Relaxed structures: GaO

Films of GaO with (001) faces were cut to different thicknesses. Each has the bulk's composition, and bare surfaces. The in-plane lattice was held at the bulk's, and all atoms relaxed.

GaO (P41212), relaxed in r2SCAN:
{"group": "P4_12_12", "cell": {"a": 5.35, "c": 8.961}, "sites": [["Ga", "8b", 0.0533, 0.1641, 0.1523], ["O", "8b", 0.0585, 0.7373, 0.4605]]}

GaO (P41212), relaxed in r2SCAN+SOC:
{"group": "P4_12_12", "cell": {"a": 5.35, "c": 8.96}, "sites": [["Ga", "8b", 0.0532, 0.164, 0.1523], ["O", "8b", 0.0587, 0.7375, 0.4605]]}

The (001) surface of GaO (P41212), 6.7 Å film, relaxed in r2SCAN:
12
Lattice="5.3505 0 0 0 5.3505 0 0 0 19.0465" pbc="T T F"
O 2.138 1.391 6.399
Ga 0.794 0.319 6.948
Ga 3.04 1.769 7.913
O 4.795 1.154 8.085
O 1.871 0.219 8.856
Ga 2.348 3.73 9.259
Ga 0.327 1.055 9.787
O 0.804 2.894 10.19
O 3.231 3.829 10.961
Ga 4.986 4.444 11.134
Ga 1.882 2.995 12.098
O 0.537 4.066 12.648

The (001) surface of GaO (P41212), 6.7 Å film, relaxed in PBEsol:
12
Lattice="5.3559 0 0 0 5.3559 0 0 0 19.0465" pbc="T T F"
O 2.15 1.401 6.373
Ga 0.805 0.327 6.946
Ga 3.037 1.762 7.909
O 4.797 1.151 8.085
O 1.874 0.222 8.842
Ga 2.352 3.728 9.256
Ga 0.326 1.05 9.791
O 0.804 2.9 10.204
O 3.237 3.828 10.961
Ga 4.997 4.44 11.138
Ga 1.873 3.005 12.101
O 0.528 4.079 12.673

The (001) surface of GaO (P41212), 6.7 Å film, relaxed in r2SCAN+SOC:
12
Lattice="5.35 0 0 0 5.35 0 0 0 19.0465" pbc="T T F"
O 2.139 1.39 6.399
Ga 0.794 0.319 6.949
Ga 3.04 1.769 7.913
O 4.795 1.154 8.085
O 1.871 0.219 8.856
Ga 2.348 3.729 9.259
Ga 0.327 1.054 9.787
O 0.804 2.894 10.19
O 3.23 3.829 10.961
Ga 4.985 4.444 11.134
Ga 1.881 2.994 12.098
O 0.536 4.065 12.648

The (001) surface of GaO (P41212), 9.0 Å film, relaxed in r2SCAN:
16
Lattice="5.3505 0 0 0 5.3505 0 0 0 21.2932" pbc="T T F"
O 2.418 1.31 6.414
Ga 0.978 0.345 6.968
Ga 3.363 2.118 7.678
O 5.013 1.375 8.002
O 1.494 5.124 8.769
Ga 2.372 3.59 9.294
Ga 0.287 0.878 9.749
O 1.216 2.401 10.281
O 2.95 4.135 11.013
Ga 4.473 5.063 11.544
Ga 1.76 2.978 11.999
O 0.226 3.856 12.525
O 3.976 0.338 13.292
Ga 3.232 1.988 13.616
Ga 5.005 4.372 14.325
O 4.04 2.932 14.879

The (001) surface of GaO (P41212), 9.0 Å film, relaxed in PBEsol:
16
Lattice="5.3559 0 0 0 5.3559 0 0 0 21.2932" pbc="T T F"
O 2.431 1.306 6.368
Ga 0.977 0.362 6.951
Ga 3.345 2.098 7.674
O 5.014 1.378 8.002
O 1.509 5.138 8.75
Ga 2.368 3.587 9.287
Ga 0.292 0.872 9.749
O 1.21 2.406 10.29
O 2.95 4.146 11.003
Ga 4.484 5.064 11.545
Ga 1.769 2.988 12.006
O 0.218 3.847 12.543
O 3.978 0.342 13.291
Ga 3.258 2.011 13.619
Ga 4.994 4.378 14.342
O 4.05 2.925 14.925

The (001) surface of GaO (P41212), 9.0 Å film, relaxed in r2SCAN+SOC:
16
Lattice="5.35 0 0 0 5.35 0 0 0 21.2932" pbc="T T F"
O 2.427 1.299 6.414
Ga 0.978 0.349 6.97
Ga 3.364 2.121 7.675
O 5.017 1.385 8.001
O 1.486 5.12 8.769
Ga 2.369 3.589 9.293
Ga 0.284 0.88 9.749
O 1.217 2.399 10.283
O 2.951 4.133 11.01
Ga 4.47 5.066 11.544
Ga 1.761 2.981 12
O 0.23 3.864 12.524
O 3.965 0.333 13.292
Ga 3.229 1.986 13.618
Ga 5.001 4.372 14.323
O 4.051 2.923 14.879

The (001) surface of GaO (P41212), 11.2 Å film, relaxed in r2SCAN:
20
Lattice="5.3505 0 0 0 5.3505 0 0 0 23.5398" pbc="T T F"
O 2.43 1.235 6.411
Ga 0.988 0.294 6.998
Ga 3.348 2.068 7.679
O 5.025 1.364 7.993
O 1.531 5.132 8.821
Ga 2.355 3.544 9.303
Ga 0.274 0.889 9.751
O 1.162 2.422 10.317
O 3.057 3.968 11.002
Ga 4.462 5.064 11.507
Ga 1.786 2.962 12.033
O 0.382 4.057 12.538
O 3.837 0.253 13.223
Ga 2.949 1.786 13.789
Ga 5.03 4.482 14.237
O 4.206 2.894 14.719
O 2.35 1.311 15.547
Ga 0.673 0.607 15.86
Ga 3.663 2.382 16.542
O 5.106 1.441 17.129

The (001) surface of GaO (P41212), 11.2 Å film, relaxed in PBEsol:
20
Lattice="5.3559 0 0 0 5.3559 0 0 0 23.5398" pbc="T T F"
O 2.423 1.238 6.363
Ga 0.984 0.299 6.985
Ga 3.32 2.037 7.679
O 5.011 1.35 7.993
O 1.569 5.169 8.813
Ga 2.354 3.548 9.292
Ga 0.282 0.894 9.752
O 1.144 2.45 10.32
O 3.087 3.952 10.987
Ga 4.483 5.063 11.504
Ga 1.805 2.971 12.035
O 0.409 4.082 12.553
O 3.822 0.228 13.22
Ga 2.96 1.784 13.788
Ga 5.032 4.486 14.248
O 4.247 2.865 14.727
O 2.333 1.328 15.546
Ga 0.642 0.641 15.861
Ga 3.662 2.379 16.555
O 5.101 1.439 17.177

The (001) surface of GaO (P41212), 11.2 Å film, relaxed in r2SCAN+SOC:
20
Lattice="5.35 0 0 0 5.35 0 0 0 23.5398" pbc="T T F"
O 2.432 1.235 6.412
Ga 0.989 0.294 6.998
Ga 3.35 2.07 7.679
O 5.026 1.364 7.993
O 1.529 5.129 8.82
Ga 2.355 3.542 9.304
Ga 0.274 0.888 9.751
O 1.163 2.42 10.317
O 3.054 3.969 11.003
Ga 4.46 5.064 11.506
Ga 1.785 2.961 12.034
O 0.379 4.056 12.537
O 3.838 0.255 13.223
Ga 2.949 1.787 13.789
Ga 5.03 4.483 14.236
O 4.204 2.896 14.72
O 2.351 1.311 15.547
Ga 0.675 0.605 15.861
Ga 3.664 2.381 16.542
O 5.107 1.44 17.127

The (001) surface of GaO (P41212), 13.5 Å film, relaxed in r2SCAN:
24
Lattice="5.3505 0 0 0 5.3505 0 0 0 25.7865" pbc="T T F"
O 2.444 1.282 6.411
Ga 1.028 0.296 6.988
Ga 3.381 2.067 7.697
O 5.045 1.331 7.994
O 1.593 5.142 8.809
Ga 2.395 3.551 9.32
Ga 0.316 0.865 9.747
O 1.171 2.427 10.301
O 3.039 4.004 11.038
Ga 4.505 5.043 11.513
Ga 1.772 2.938 12.028
O 0.35 3.983 12.573
O 3.983 0.35 13.214
Ga 2.938 1.772 13.759
Ga 5.043 4.505 14.273
O 4.004 3.039 14.748
O 2.427 1.171 15.486
Ga 0.865 0.316 16.04
Ga 3.551 2.395 16.467
O 5.142 1.593 16.977
O 1.331 5.045 17.792
Ga 2.067 3.381 18.089
Ga 0.296 1.028 18.798
O 1.282 2.444 19.376

The (001) surface of GaO (P41212), 13.5 Å film, relaxed in PBEsol:
24
Lattice="5.3559 0 0 0 5.3559 0 0 0 25.7865" pbc="T T F"
O 2.439 1.29 6.362
Ga 1.025 0.304 6.966
Ga 3.354 2.036 7.697
O 5.034 1.318 7.99
O 1.628 5.174 8.792
Ga 2.393 3.554 9.308
Ga 0.324 0.864 9.74
O 1.153 2.447 10.301
O 3.051 4.002 11.027
Ga 4.523 5.042 11.505
Ga 1.78 2.944 12.028
O 0.357 3.992 12.585
O 3.992 0.357 13.202
Ga 2.944 1.78 13.758
Ga 5.042 4.523 14.282
O 4.002 3.051 14.76
O 2.447 1.153 15.486
Ga 0.864 0.324 16.046
Ga 3.554 2.393 16.478
O 5.174 1.628 16.995
O 1.318 5.034 17.797
Ga 2.036 3.354 18.09
Ga 0.304 1.025 18.82
O 1.29 2.439 19.425

The (001) surface of GaO (P41212), 13.5 Å film, relaxed in r2SCAN+SOC:
24
Lattice="5.35 0 0 0 5.35 0 0 0 25.7865" pbc="T T F"
O 2.445 1.284 6.412
Ga 1.03 0.298 6.988
Ga 3.383 2.068 7.697
O 5.045 1.329 7.995
O 1.591 5.14 8.808
Ga 2.395 3.55 9.32
Ga 0.315 0.864 9.746
O 1.171 2.426 10.301
O 3.037 4.005 11.039
Ga 4.504 5.042 11.513
Ga 1.771 2.937 12.028
O 0.349 3.982 12.572
O 3.982 0.349 13.214
Ga 2.937 1.771 13.759
Ga 5.042 4.504 14.273
O 4.005 3.037 14.748
O 2.426 1.171 15.486
Ga 0.864 0.315 16.04
Ga 3.55 2.395 16.466
O 5.14 1.591 16.978
O 1.329 5.045 17.792
Ga 2.068 3.383 18.089
Ga 0.298 1.03 18.799
O 1.284 2.445 19.374
